Relaxed structures: ZrGe

In ZrGe, every Zr atom was replaced by Sc, La or Ta. Each began in the structure of ZrGe, and the atoms and the lattice relaxed within its symmetry.

TaGe (Pnma), unstable to distortion according to a learned potential, relaxed in r2SCAN:
{"group": "Pnma", "cell": {"a": 6.135, "b": 4.326, "c": 4.996}, "sites": [["Ge", "4c", 0.0453, 0.25, 0.6625], ["Ta", "4c", 0.184, 0.25, 0.1569]]}

TaGe (Pnma), unstable to distortion according to a learned potential, relaxed in PBEsol:
{"group": "Pnma", "cell": {"a": 6.059, "b": 4.318, "c": 4.997}, "sites": [["Ge", "4c", 0.0456, 0.25, 0.6654], ["Ta", "4c", 0.1842, 0.25, 0.1596]]}

LaGe (Pnma), held on the lattice of ZrGe, relaxed in r2SCAN:
{"group": "Pnma", "cell": {"a": 7.103, "b": 3.917, "c": 5.407}, "sites": [["Ge", "4c", 0.0428, 0.25, 0.6185], ["La", "4c", 0.1631, 0.25, 0.1045]]}

LaGe (Pnma), held on the lattice of ZrGe, relaxed in PBEsol:
{"group": "Pnma", "cell": {"a": 7.026, "b": 3.892, "c": 5.363}, "sites": [["Ge", "4c", 0.0446, 0.25, 0.6175], ["La", "4c", 0.16, 0.25, 0.1031]]}
